Relaxed structures: In2Ga4Te5Se

In a sheet of In2Ga4Te5Se, one Te atom in 15 (site 3 of 5) was replaced by As, Sb or I. All runs used one cell of 36 atoms, in which the atoms and the in-plane lattice relaxed.

A sheet of In2Ga4Te5Se, relaxed in r2SCAN:
36
Lattice="-12.3682 0 0 6.1841 -12.112 0 0 0 18.4654" pbc="T T F"
Se -6.184 -5.77 6.552
Se -2.061 -5.77 6.552
Se 2.061 -5.77 6.552
Te -8.245 -1.886 6.988
Te -4.123 -1.886 6.988
Te 0 -1.886 6.988
Te -4.123 -9.189 7.374
Te 0 -9.189 7.374
Te 4.123 -9.189 7.374
In -8.245 -4.609 7.796
In -4.123 -4.609 7.796
In 0 -4.609 7.796
Ga -6.184 -7.645 8.125
Ga -2.061 -7.645 8.125
Ga 2.061 -7.645 8.125
In -10.307 -1.172 8.808
In -6.184 -1.172 8.808
In -2.061 -1.172 8.808
Ga -4.123 -10.774 9.542
Ga 0 -10.774 9.542
Ga 4.123 -10.774 9.542
Ga -8.245 -4.412 10.389
Ga -4.123 -4.412 10.389
Ga 0 -4.412 10.389
Ga -6.184 -7.584 10.563
Ga -2.061 -7.584 10.563
Ga 2.061 -7.584 10.563
Te -6.184 -10.183 11.161
Te -2.061 -10.183 11.161
Te 2.061 -10.183 11.161
Te -10.307 -2.883 11.154
Te -6.184 -2.883 11.154
Te -2.061 -2.883 11.154
Te -8.245 -6.566 11.94
Te -4.123 -6.566 11.94
Te 0 -6.566 11.94

A sheet of In2Ga4Te5Se, relaxed in PBEsol:
36
Lattice="-12.259 0 0 6.1295 -12.0126 0 0 0 18.4654" pbc="T T F"
Se -6.129 -5.722 6.522
Se -2.043 -5.722 6.522
Se 2.043 -5.722 6.522
Te -8.173 -1.873 6.999
Te -4.086 -1.873 6.999
Te 0 -1.873 6.999
Te -4.086 -9.112 7.38
Te 0 -9.112 7.38
Te 4.086 -9.112 7.38
In -8.173 -4.582 7.792
In -4.086 -4.582 7.792
In 0 -4.582 7.792
Ga -6.129 -7.563 8.129
Ga -2.043 -7.563 8.129
Ga 2.043 -7.563 8.129
In -10.216 -1.172 8.822
In -6.129 -1.172 8.822
In -2.043 -1.172 8.822
Ga -4.086 -10.681 9.542
Ga 0 -10.681 9.542
Ga 4.086 -10.681 9.542
Ga -8.173 -4.396 10.376
Ga -4.086 -4.396 10.376
Ga 0 -4.396 10.376
Ga -6.129 -7.507 10.561
Ga -2.043 -7.507 10.561
Ga 2.043 -7.507 10.561
Te -10.216 -2.865 11.148
Te -6.129 -2.865 11.148
Te -2.043 -2.865 11.148
Te -6.129 -10.092 11.164
Te -2.043 -10.092 11.164
Te 2.043 -10.092 11.164
Te -8.173 -6.512 11.958
Te -4.086 -6.512 11.958
Te 0 -6.512 11.958

A sheet of In2Ga4Te5Se, relaxed in r2SCAN+D4:
36
Lattice="-12.3133 0 0 6.1567 -12.0439 0 0 0 18.4654" pbc="T T F"
Se -6.157 -5.74 6.548
Se -2.052 -5.74 6.548
Se 2.052 -5.74 6.548
Te -8.209 -1.869 6.979
Te -4.104 -1.869 6.979
Te 0 -1.869 6.979
Te -4.104 -9.146 7.376
Te 0 -9.146 7.376
Te 4.104 -9.146 7.376
In -8.209 -4.583 7.797
In -4.104 -4.583 7.797
In 0 -4.583 7.797
Ga -6.157 -7.602 8.128
Ga -2.052 -7.602 8.128
Ga 2.052 -7.602 8.128
In -10.261 -1.166 8.804
In -6.157 -1.166 8.804
In -2.052 -1.166 8.804
Ga -4.104 -10.715 9.547
Ga 0 -10.715 9.547
Ga 4.104 -10.715 9.547
Ga -8.209 -4.386 10.386
Ga -4.104 -4.386 10.386
Ga 0 -4.386 10.386
Ga -6.157 -7.54 10.563
Ga -2.052 -7.54 10.563
Ga 2.052 -7.54 10.563
Te -6.157 -10.132 11.168
Te -2.052 -10.132 11.168
Te 2.052 -10.132 11.168
Te -10.261 -2.856 11.153
Te -6.157 -2.856 11.153
Te -2.052 -2.856 11.153
Te -8.209 -6.527 11.944
Te -4.104 -6.527 11.944
Te 0 -6.527 11.944

A sheet of In2Ga4Te5Se, relaxed in HSE12:
36
Lattice="-12.3393 0 0 6.1697 -12.1196 0 0 0 18.4654" pbc="T T F"
Se -6.17 -5.773 6.555
Se -2.057 -5.773 6.555
Se 2.057 -5.773 6.555
Te -8.226 -1.9 7.012
Te -4.113 -1.9 7.012
Te 0 -1.9 7.012
Te -4.113 -9.189 7.38
Te 0 -9.189 7.38
Te 4.113 -9.189 7.38
In -8.226 -4.617 7.787
In -4.113 -4.617 7.787
In 0 -4.617 7.787
Ga -6.17 -7.647 8.123
Ga -2.057 -7.647 8.123
Ga 2.057 -7.647 8.123
In -10.283 -1.181 8.815
In -6.17 -1.181 8.815
In -2.057 -1.181 8.815
Ga -4.113 -10.778 9.539
Ga 0 -10.778 9.539
Ga 4.113 -10.778 9.539
Ga -8.226 -4.421 10.382
Ga -4.113 -4.421 10.382
Ga 0 -4.421 10.382
Ga -6.17 -7.581 10.57
Ga -2.057 -7.581 10.57
Ga 2.057 -7.581 10.57
Te -10.283 -2.892 11.14
Te -6.17 -2.892 11.14
Te -2.057 -2.892 11.14
Te -6.17 -10.177 11.15
Te -2.057 -10.177 11.15
Te 2.057 -10.177 11.15
Te -8.226 -6.562 11.941
Te -4.113 -6.562 11.941
Te 0 -6.562 11.941

As substituting for Te (site 3 of 5) in a sheet of In2Ga4Te5Se, 1 in 15, spin-polarized, relaxed in r2SCAN:
36
Lattice="-12.3868 0 0 6.1934 -11.9228 0 0 0 18.4654" pbc="T T F"
Se 2.064 -5.672 6.546
Se -6.169 -5.627 6.57
Se -2.089 -5.627 6.57
Te -8.25 -1.805 6.988
As -4.129 -1.777 7.05
Te -0.007 -1.805 6.988
Te -4.129 -9.04 7.372
Te -0.026 -9.048 7.367
Te 4.155 -9.048 7.367
In -8.254 -4.523 7.797
In -0.004 -4.523 7.797
In -4.129 -4.323 7.787
Ga -6.169 -7.485 8.138
Ga -2.088 -7.485 8.138
Ga 2.064 -7.542 8.113
In -6.052 -1.269 8.727
In -2.206 -1.269 8.727
In -10.322 -1.181 8.805
Ga -4.129 -10.61 9.534
Ga -0.012 -10.638 9.516
Ga 4.141 -10.638 9.516
Ga -4.129 -4.356 10.396
Ga -8.253 -4.333 10.395
Ga -0.004 -4.333 10.395
Ga 2.064 -7.484 10.549
Ga -6.188 -7.471 10.577
Ga -2.07 -7.471 10.577
Te 2.064 -10.111 11.128
Te -6.196 -10.085 11.153
Te -2.062 -10.085 11.153
Te -10.322 -2.827 11.176
Te -6.204 -2.816 11.189
Te -2.054 -2.816 11.189
Te -8.265 -6.496 11.951
Te -4.129 -6.499 11.989
Te 0.008 -6.496 11.951

As substituting for Te (site 3 of 5) in a sheet of In2Ga4Te5Se, 1 in 15, spin-polarized, relaxed in PBEsol:
36
Lattice="-12.2822 0 0 6.1411 -11.8053 0 0 0 18.4654" pbc="T T F"
Se -6.116 -5.57 6.537
Se -2.072 -5.57 6.537
Se 2.047 -5.618 6.514
Te -8.184 -1.785 7
Te -0.004 -1.785 7
As -4.094 -1.749 7.038
Te -0.03 -8.956 7.376
Te 4.124 -8.956 7.376
Te -4.094 -8.948 7.385
In -8.187 -4.49 7.79
In -0.001 -4.49 7.79
In -4.094 -4.284 7.772
Ga 2.047 -7.452 8.118
Ga -6.117 -7.388 8.147
Ga -2.071 -7.388 8.147
In -5.998 -1.27 8.737
In -2.19 -1.27 8.737
In -10.235 -1.178 8.823
Ga -4.094 -10.498 9.544
Ga -0.015 -10.535 9.52
Ga 4.11 -10.535 9.52
Ga -8.184 -4.314 10.379
Ga -4.094 -4.336 10.372
Ga -0.004 -4.314 10.379
Ga 2.047 -7.398 10.549
Ga -6.135 -7.38 10.58
Ga -2.053 -7.38 10.58
Te 2.047 -10.009 11.131
Te -6.144 -9.978 11.163
Te -2.044 -9.978 11.163
Te -10.235 -2.808 11.171
Te -6.149 -2.795 11.176
Te -2.039 -2.795 11.176
Te -8.197 -6.432 11.972
Te -4.094 -6.432 12.009
Te 0.009 -6.432 11.972

As substituting for Te (site 3 of 5) in a sheet of In2Ga4Te5Se, 1 in 15, spin-polarized, relaxed in r2SCAN+D4:
36
Lattice="-12.3325 0 0 6.1662 -11.8471 0 0 0 18.4654" pbc="T T F"
Se 2.055 -5.639 6.543
Se -6.142 -5.594 6.564
Se -2.08 -5.594 6.564
Te -8.214 -1.785 6.977
As -4.111 -1.759 7.038
Te -0.007 -1.785 6.977
Te -4.111 -8.993 7.375
Te -0.027 -9.002 7.369
Te 4.137 -9.002 7.369
In -8.218 -4.493 7.797
In -0.004 -4.493 7.797
In -4.111 -4.296 7.785
Ga 2.055 -7.497 8.117
Ga -6.143 -7.439 8.142
Ga -2.079 -7.439 8.142
In -6.026 -1.26 8.721
In -2.196 -1.26 8.721
In -10.277 -1.175 8.799
Ga -0.013 -10.574 9.524
Ga 4.124 -10.574 9.524
Ga -4.111 -10.544 9.542
Ga -8.217 -4.304 10.391
Ga -4.111 -4.325 10.391
Ga -0.005 -4.304 10.391
Ga 2.055 -7.436 10.55
Ga -6.16 -7.422 10.577
Ga -2.061 -7.422 10.577
Te 2.055 -10.056 11.137
Te -6.168 -10.029 11.163
Te -2.053 -10.029 11.163
Te -10.277 -2.798 11.175
Te -6.176 -2.785 11.186
Te -2.046 -2.785 11.186
Te -8.229 -6.452 11.956
Te -4.111 -6.455 11.993
Te 0.007 -6.452 11.956

As substituting for Te (site 3 of 5) in a sheet of In2Ga4Te5Se, 1 in 15, spin-polarized, relaxed in HSE12:
36
Lattice="-12.354 0 0 6.177 -11.9267 0 0 0 18.4654" pbc="T T F"
Se 2.059 -5.674 6.543
Se -6.148 -5.623 6.571
Se -2.088 -5.623 6.571
Te -8.233 -1.826 7.006
Te -0.003 -1.826 7.006
As -4.118 -1.778 7.066
Te -4.118 -9.037 7.378
Te -0.029 -9.042 7.368
Te 4.147 -9.042 7.368
In -8.233 -4.534 7.786
In -0.003 -4.534 7.786
In -4.118 -4.326 7.79
Ga -6.15 -7.48 8.137
Ga -2.086 -7.48 8.137
Ga 2.059 -7.542 8.107
In -6.05 -1.282 8.737
In -2.186 -1.282 8.737
In -10.295 -1.191 8.813
Ga -4.118 -10.615 9.529
Ga -0.008 -10.627 9.512
Ga 4.126 -10.627 9.512
Ga -4.118 -4.363 10.396
Ga -8.232 -4.347 10.387
Ga -0.004 -4.347 10.387
Ga -6.172 -7.466 10.586
Ga -2.064 -7.466 10.586
Ga 2.059 -7.476 10.553
Te -6.181 -10.076 11.142
Te -2.055 -10.076 11.142
Te 2.059 -10.102 11.119
Te -10.295 -2.838 11.161
Te -6.191 -2.829 11.181
Te -2.045 -2.829 11.181
Te -8.245 -6.493 11.954
Te -4.118 -6.492 11.994
Te 0.009 -6.493 11.954

As substituting for Te (site 3 of 5) in a sheet of In2Ga4Te5Se, 1 in 15, spin-polarized, relaxed in HSE06:
36
Lattice="-12.385 0 0 6.1925 -11.9486 0 0 0 18.4654" pbc="T T F"
Se 2.064 -5.684 6.536
Se -6.165 -5.635 6.563
Se -2.092 -5.635 6.563
Te -8.253 -1.825 7.003
Te -0.004 -1.825 7.003
As -4.128 -1.782 7.059
Te -4.128 -9.052 7.374
Te -0.028 -9.058 7.364
Te 4.157 -9.058 7.364
In -8.254 -4.54 7.784
In -0.003 -4.54 7.784
In -4.128 -4.334 7.783
Ga 2.064 -7.554 8.105
Ga -6.166 -7.494 8.135
Ga -2.091 -7.494 8.135
In -6.06 -1.285 8.736
In -2.196 -1.285 8.736
In -10.321 -1.193 8.814
Ga -4.128 -10.631 9.531
Ga -0.009 -10.648 9.513
Ga 4.138 -10.648 9.513
Ga -8.253 -4.354 10.389
Ga -4.128 -4.374 10.395
Ga -0.004 -4.354 10.389
Ga -6.187 -7.48 10.588
Ga -2.07 -7.48 10.588
Ga 2.064 -7.491 10.555
Te -6.197 -10.095 11.148
Te -2.06 -10.095 11.148
Te 2.064 -10.121 11.124
Te -10.321 -2.845 11.168
Te -6.205 -2.835 11.184
Te -2.052 -2.835 11.184
Te -8.266 -6.505 11.96
Te -4.128 -6.506 12
Te 0.009 -6.505 11.96

Sb substituting for Te (site 3 of 5) in a sheet of In2Ga4Te5Se, 1 in 15, spin-polarized, relaxed in r2SCAN:
36
Lattice="-12.3067 0 0 6.1533 -12.0533 0 0 0 18.4654" pbc="T T F"
Se -6.157 -5.76 6.551
Se -2.047 -5.76 6.551
Se 2.051 -5.754 6.554
Sb -4.102 -1.783 6.784
Te -8.195 -1.862 6.998
Te -0.009 -1.862 6.998
Te -4.102 -9.163 7.383
Te -0.007 -9.17 7.388
Te 4.11 -9.17 7.388
In -4.102 -4.448 7.706
In -8.197 -4.597 7.8
In -0.008 -4.597 7.8
Ga -6.147 -7.606 8.137
Ga -2.057 -7.606 8.137
Ga 2.051 -7.627 8.13
In -10.256 -1.174 8.846
In -6.031 -1.205 8.789
In -2.173 -1.205 8.789
Ga -4.102 -10.711 9.564
Ga -0.003 -10.737 9.564
Ga 4.105 -10.737 9.564
Ga -4.102 -4.412 10.324
Ga -8.192 -4.379 10.392
Ga -0.012 -4.379 10.392
Ga -6.147 -7.544 10.573
Ga -2.057 -7.544 10.573
Ga 2.051 -7.544 10.567
Te -6.152 -10.148 11.185
Te -2.053 -10.148 11.185
Te 2.051 -10.145 11.184
Te -10.256 -2.867 11.18
Te -6.143 -2.859 11.168
Te -2.062 -2.859 11.168
Te -8.204 -6.534 11.953
Te -4.102 -6.531 11.959
Te 0 -6.534 11.953

Sb substituting for Te (site 3 of 5) in a sheet of In2Ga4Te5Se, 1 in 15, spin-polarized, relaxed in PBEsol:
36
Lattice="-12.1875 0 0 6.0938 -11.948 0 0 0 18.4654" pbc="T T F"
Se -6.098 -5.71 6.519
Se -2.028 -5.71 6.519
Se 2.031 -5.704 6.523
Sb -4.063 -1.76 6.787
Te -8.113 -1.846 7.012
Te -0.012 -1.846 7.012
Te -4.063 -9.083 7.389
Te -0.009 -9.092 7.394
Te 4.071 -9.092 7.394
In -4.063 -4.414 7.694
In -8.118 -4.568 7.795
In -0.007 -4.568 7.795
Ga -6.088 -7.52 8.142
Ga -2.037 -7.52 8.142
Ga 2.031 -7.544 8.132
In -5.964 -1.206 8.805
In -2.161 -1.206 8.805
In -10.156 -1.172 8.862
Ga -4.063 -10.61 9.567
Ga -0.003 -10.643 9.567
Ga 4.066 -10.643 9.567
Ga -4.063 -4.401 10.302
Ga -8.112 -4.362 10.378
Ga -0.013 -4.362 10.378
Ga -6.088 -7.461 10.572
Ga -2.037 -7.461 10.572
Ga 2.031 -7.462 10.563
Te -6.093 -10.049 11.192
Te -2.032 -10.049 11.192
Te 2.031 -10.047 11.19
Te -10.156 -2.848 11.176
Te -6.078 -2.842 11.161
Te -2.047 -2.842 11.161
Te -8.125 -6.475 11.973
Te -4.063 -6.47 11.979
Te 0 -6.475 11.973

Sb substituting for Te (site 3 of 5) in a sheet of In2Ga4Te5Se, 1 in 15, spin-polarized, relaxed in r2SCAN+D4:
36
Lattice="-12.2518 0 0 6.1259 -11.9833 0 0 0 18.4654" pbc="T T F"
Se -6.13 -5.729 6.546
Se -2.038 -5.729 6.546
Se 2.042 -5.723 6.55
Sb -4.084 -1.764 6.775
Te -8.159 -1.843 6.99
Te -0.009 -1.843 6.99
Te -4.084 -9.119 7.385
Te -0.008 -9.127 7.39
Te 4.092 -9.127 7.39
In -4.084 -4.421 7.706
In -8.16 -4.57 7.8
In -0.007 -4.57 7.8
Ga -6.12 -7.562 8.14
Ga -2.048 -7.562 8.14
Ga 2.042 -7.584 8.133
In -10.21 -1.169 8.842
In -6.002 -1.199 8.785
In -2.165 -1.199 8.785
Ga -4.084 -10.651 9.569
Ga -0.003 -10.678 9.57
Ga 4.087 -10.678 9.57
Ga -4.084 -4.387 10.32
Ga -8.156 -4.352 10.389
Ga -0.012 -4.352 10.389
Ga -6.12 -7.498 10.573
Ga -2.048 -7.498 10.573
Ga 2.042 -7.498 10.566
Te -6.125 -10.095 11.192
Te -2.043 -10.095 11.192
Te 2.042 -10.093 11.191
Te -10.21 -2.841 11.181
Te -6.114 -2.833 11.166
Te -2.054 -2.833 11.166
Te -8.168 -6.494 11.957
Te -4.084 -6.49 11.963
Te 0 -6.494 11.957

Sb substituting for Te (site 3 of 5) in a sheet of In2Ga4Te5Se, 1 in 15, spin-polarized, relaxed in HSE12:
36
Lattice="-12.2704 0 0 6.1352 -12.0679 0 0 0 18.4654" pbc="T T F"
Se -6.141 -5.768 6.551
Se -2.04 -5.768 6.551
Se 2.045 -5.757 6.556
Sb -4.09 -1.814 6.793
Te -8.164 -1.877 7.022
Te -0.016 -1.877 7.022
Te -4.09 -9.169 7.387
Te -0.006 -9.175 7.394
Te 4.096 -9.175 7.394
In -4.09 -4.472 7.702
In -8.171 -4.608 7.79
In -0.009 -4.608 7.79
Ga -6.129 -7.614 8.134
Ga -2.051 -7.614 8.134
Ga 2.045 -7.631 8.126
In -6.008 -1.211 8.803
In -2.172 -1.211 8.803
In -10.225 -1.183 8.85
Ga -4.09 -10.722 9.559
Ga 0.001 -10.744 9.564
Ga 4.089 -10.744 9.564
Ga -4.09 -4.427 10.321
Ga -8.168 -4.389 10.385
Ga -0.012 -4.389 10.385
Ga -6.13 -7.544 10.579
Ga -2.05 -7.544 10.579
Ga 2.045 -7.539 10.572
Te -6.134 -10.146 11.173
Te -2.046 -10.146 11.173
Te 2.045 -10.137 11.178
Te -10.225 -2.876 11.165
Te -6.121 -2.873 11.156
Te -2.059 -2.873 11.156
Te -8.179 -6.531 11.953
Te -4.09 -6.533 11.96
Te -0.001 -6.531 11.953

Sb substituting for Te (site 3 of 5) in a sheet of In2Ga4Te5Se, 1 in 15, spin-polarized, relaxed in HSE06:
36
Lattice="-12.3017 0 0 6.1508 -12.0855 0 0 0 18.4654" pbc="T T F"
Se -6.156 -5.775 6.544
Se -2.045 -5.775 6.544
Se 2.05 -5.767 6.548
Sb -4.101 -1.809 6.788
Te -8.189 -1.878 7.015
Te -0.012 -1.878 7.015
Te -4.101 -9.182 7.384
Te -0.007 -9.188 7.39
Te 4.108 -9.188 7.39
In -4.101 -4.473 7.697
In -8.193 -4.614 7.788
In -0.008 -4.614 7.788
Ga -6.145 -7.623 8.132
Ga -2.057 -7.623 8.132
Ga 2.05 -7.643 8.124
In -6.025 -1.215 8.8
In -2.176 -1.215 8.8
In -10.251 -1.185 8.854
Ga -0.001 -10.76 9.564
Ga 4.101 -10.76 9.564
Ga -4.101 -10.735 9.562
Ga -4.101 -4.433 10.321
Ga -8.189 -4.396 10.387
Ga -0.012 -4.396 10.387
Ga -6.145 -7.556 10.582
Ga -2.056 -7.556 10.582
Ga 2.05 -7.553 10.574
Te -6.15 -10.162 11.18
Te -2.051 -10.162 11.18
Te 2.05 -10.155 11.182
Te -10.251 -2.883 11.172
Te -6.138 -2.878 11.161
Te -2.063 -2.878 11.161
Te -8.201 -6.543 11.96
Te -4.101 -6.543 11.967
Te -0.001 -6.543 11.96

I substituting for Te (site 3 of 5) in a sheet of In2Ga4Te5Se, 1 in 15, relaxed in r2SCAN:
36
Lattice="-12.5713 0 0 6.2857 -12.1066 0 0 0 18.4654" pbc="T T F"
Se -6.335 -5.782 6.501
Se -2.046 -5.782 6.501
Se 2.095 -5.771 6.525
Te -8.37 -1.901 6.999
Te -0.01 -1.901 6.999
I -4.19 -1.917 7.128
Te 0.013 -9.16 7.359
Te 4.177 -9.16 7.359
Te -4.19 -9.137 7.356
In -8.392 -4.657 7.78
In 0.012 -4.657 7.78
In -4.19 -4.899 7.853
Ga -6.305 -7.646 8.103
Ga -2.076 -7.646 8.103
Ga 2.095 -7.628 8.115
In -10.476 -1.165 8.794
In -6.479 -1.128 8.948
In -1.902 -1.128 8.948
Ga -4.19 -10.744 9.506
Ga 0.002 -10.693 9.543
Ga 4.188 -10.693 9.543
Ga -8.412 -4.415 10.372
Ga 0.031 -4.415 10.372
Ga -4.19 -4.342 10.425
Ga -6.28 -7.541 10.545
Ga -2.101 -7.541 10.545
Ga 2.095 -7.559 10.557
Te -6.271 -10.158 11.124
Te -2.11 -10.158 11.124
Te 2.095 -10.172 11.139
Te -10.476 -2.883 11.126
Te -6.348 -2.916 11.174
Te -2.033 -2.916 11.174
Te -8.38 -6.575 11.919
Te -4.19 -6.56 11.919
Te 0 -6.575 11.919

I substituting for Te (site 3 of 5) in a sheet of In2Ga4Te5Se, 1 in 15, relaxed in PBEsol:
36
Lattice="-12.4664 0 0 6.2332 -12.0031 0 0 0 18.4654" pbc="T T F"
Se -6.281 -5.728 6.474
Se -2.03 -5.728 6.474
Se 2.078 -5.722 6.491
Te -8.303 -1.891 7.005
Te -0.008 -1.891 7.005
I -4.155 -1.925 7.173
Te 0.013 -9.072 7.365
Te 4.143 -9.072 7.365
Te -4.155 -9.048 7.363
In -8.325 -4.63 7.771
In 0.014 -4.63 7.771
In -4.155 -4.882 7.859
Ga -6.252 -7.555 8.111
Ga -2.058 -7.555 8.111
Ga 2.078 -7.538 8.123
In -10.389 -1.164 8.8
In -6.429 -1.125 8.957
In -1.882 -1.125 8.957
Ga -4.155 -10.647 9.501
Ga 0 -10.593 9.541
Ga 4.155 -10.593 9.541
Ga -8.346 -4.402 10.353
Ga 0.035 -4.402 10.353
Ga -4.155 -4.32 10.418
Ga -6.226 -7.46 10.547
Ga -2.085 -7.46 10.547
Ga 2.078 -7.481 10.558
Te -6.216 -10.064 11.123
Te -2.095 -10.064 11.123
Te 2.078 -10.081 11.139
Te -10.389 -2.863 11.116
Te -6.301 -2.902 11.168
Te -2.01 -2.902 11.168
Te -8.311 -6.52 11.936
Te -4.155 -6.502 11.94
Te 0 -6.52 11.936

I substituting for Te (site 3 of 5) in a sheet of In2Ga4Te5Se, 1 in 15, relaxed in r2SCAN+D4:
36
Lattice="-12.5167 0 0 6.2583 -12.034 0 0 0 18.4654" pbc="T T F"
Se -6.308 -5.747 6.496
Se -2.037 -5.747 6.496
Se 2.086 -5.736 6.52
Te -8.333 -1.884 6.99
Te -0.011 -1.884 6.99
I -4.172 -1.905 7.123
Te -4.172 -9.088 7.357
Te 0.013 -9.112 7.359
Te 4.159 -9.112 7.359
In -8.356 -4.63 7.783
In 0.011 -4.63 7.783
In -4.172 -4.879 7.862
Ga -6.278 -7.599 8.105
Ga -2.067 -7.599 8.105
Ga 2.086 -7.582 8.117
In -10.431 -1.159 8.788
In -6.45 -1.124 8.944
In -1.894 -1.124 8.944
Ga -4.172 -10.68 9.509
Ga 0.003 -10.63 9.544
Ga 4.169 -10.63 9.544
Ga -8.376 -4.389 10.371
Ga 0.031 -4.389 10.371
Ga -4.172 -4.312 10.427
Ga -6.251 -7.491 10.544
Ga -2.093 -7.491 10.544
Ga 2.086 -7.511 10.555
Te -6.244 -10.103 11.127
Te -2.1 -10.103 11.127
Te 2.086 -10.119 11.144
Te -10.431 -2.855 11.126
Te -6.323 -2.888 11.178
Te -2.021 -2.888 11.178
Te -8.344 -6.535 11.923
Te -4.172 -6.52 11.927
Te 0 -6.535 11.923

I substituting for Te (site 3 of 5) in a sheet of In2Ga4Te5Se, 1 in 15, relaxed in HSE06:
36
Lattice="-12.5727 0 0 6.2863 -12.1503 0 0 0 18.4654" pbc="T T F"
Se -6.339 -5.807 6.497
Se -2.043 -5.807 6.497
Se 2.095 -5.794 6.521
Te -8.372 -1.917 7.016
Te -0.009 -1.917 7.016
I -4.191 -1.928 7.151
Te -4.191 -9.168 7.362
Te 0.014 -9.193 7.365
Te 4.177 -9.193 7.365
In -4.191 -4.917 7.831
In -8.395 -4.674 7.762
In 0.013 -4.674 7.762
Ga -6.308 -7.672 8.099
Ga -2.074 -7.672 8.099
Ga 2.095 -7.653 8.112
In -10.477 -1.176 8.8
In -6.485 -1.136 8.958
In -1.897 -1.136 8.958
Ga -4.191 -10.782 9.509
Ga 0 -10.729 9.549
Ga 4.191 -10.729 9.549
Ga -8.415 -4.437 10.362
Ga -4.191 -4.359 10.415
Ga 0.034 -4.437 10.362
Ga -6.28 -7.566 10.554
Ga -2.101 -7.566 10.554
Ga 2.095 -7.584 10.566
Te -6.269 -10.182 11.125
Te -2.113 -10.182 11.125
Te 2.095 -10.199 11.139
Te -10.477 -2.9 11.116
Te -6.352 -2.933 11.164
Te -2.03 -2.933 11.164
Te -8.382 -6.59 11.92
Te -4.191 -6.574 11.918
Te 0.001 -6.59 11.92
